Relaxed structures: In3AlAs4

One point defect at a time was put into In3AlAs4: In vacancy (site 2 of 3); In vacancy (site 3 of 3); As interstitial. The perfect cell has 32 atoms. Its lattice was held, and the atoms relaxed.

A neutral In vacancy (site 2 of 3) in In3AlAs4 (R3m), 32-atom cell, relaxed in PBE (VASP):
{"group": "R3m", "cell": {"a": 8.588, "c": 42.113}, "sites": [["Al", "3a", 0, 0, 0.0616], ["Al", "9b", 0.0019, 0.5009, 0.0602], ["As", "3a", 0, 0, 0.0026], ["As", "3a", 0, 0, 0.2602], ["As", "3a", 0, 0, 0.4994], ["As", "3a", 0, 0, 0.7449], ["As", "9b", 0.0323, 0.5162, 0.0012], ["As", "9b", 0.1668, 0.3336, 0.0789], ["As", "9b", 0.167, 0.334, 0.833], ["As", "9b", 0.1682, 0.3365, 0.5852], ["In", "3a", 0, 0, 0.5634], ["In", "3a", 0, 0, 0.8094], ["In", "9b", 0.0002, 0.5001, 0.8095], ["In", "9b", 0.0093, 0.5047, 0.316], ["In", "9b", 0.1747, 0.3494, 0.8972]]}

A neutral In vacancy (site 3 of 3) in In3AlAs4 (R3m), 32-atom cell, relaxed in PBE (VASP):
{"group": "R3m", "cell": {"a": 8.588, "c": 42.113}, "sites": [["Al", "3a", 0, 0, 0.5624], ["Al", "9b", 0.167, 0.334, 0.8956], ["As", "3a", 0, 0, 0.0073], ["As", "3a", 0, 0, 0.2466], ["As", "3a", 0, 0, 0.5026], ["As", "3a", 0, 0, 0.7507], ["As", "9b", 0.0367, 0.5184, 0.7486], ["As", "9b", 0.1672, 0.3345, 0.5799], ["As", "9b", 0.1676, 0.3352, 0.8366], ["As", "9b", 0.1682, 0.3364, 0.3331], ["In", "3a", 0, 0, 0.311], ["In", "3a", 0, 0, 0.8142], ["In", "9b", 0.0011, 0.5005, 0.8117], ["In", "9b", 0.0102, 0.5051, 0.0641], ["In", "9b", 0.1739, 0.3478, 0.6447]]}

A neutral As interstitial in In3AlAs4 (R3m), 32-atom cell, spin-polarized, relaxed in PBE (VASP):
33
Lattice="-4.2941 7.4376 0 -4.2941 -7.4376 0 0 4.9584 14.0377" pbc="T T T"
As -4.276 -7.389 0.019
As -4.416 0.049 0.018
In -6.494 3.748 2.645
In -2.2 3.732 2.622
In -4.386 0.033 2.667
In -4.306 7.471 2.667
As -2.199 1.244 3.529
As -4.356 -2.458 3.562
As -6.493 1.284 3.616
As -4.337 4.979 3.562
In -4.344 -2.503 6.225
In -2.199 1.19 6.175
In -4.348 4.934 6.224
In -6.493 1.184 6.255
As -2.199 -1.266 7.148
As -4.331 2.441 7.099
As -0.067 2.441 7.099
As -2.199 6.141 7.195
Al -4.438 2.394 9.538
Al -4.255 9.831 9.538
Al -6.494 6.15 9.616
Al -2.199 6.265 9.663
As -4.317 0.023 10.344
As -6.494 3.657 10.265
As -4.377 7.46 10.344
As -3.438 4.219 10.779
As -0.961 4.218 10.779
In -4.361 0.026 13.034
In -6.493 3.716 12.967
In -4.332 7.464 13.034
In -2.199 3.758 13.309
As -2.199 1.222 14.007
As -2.199 8.704 13.984
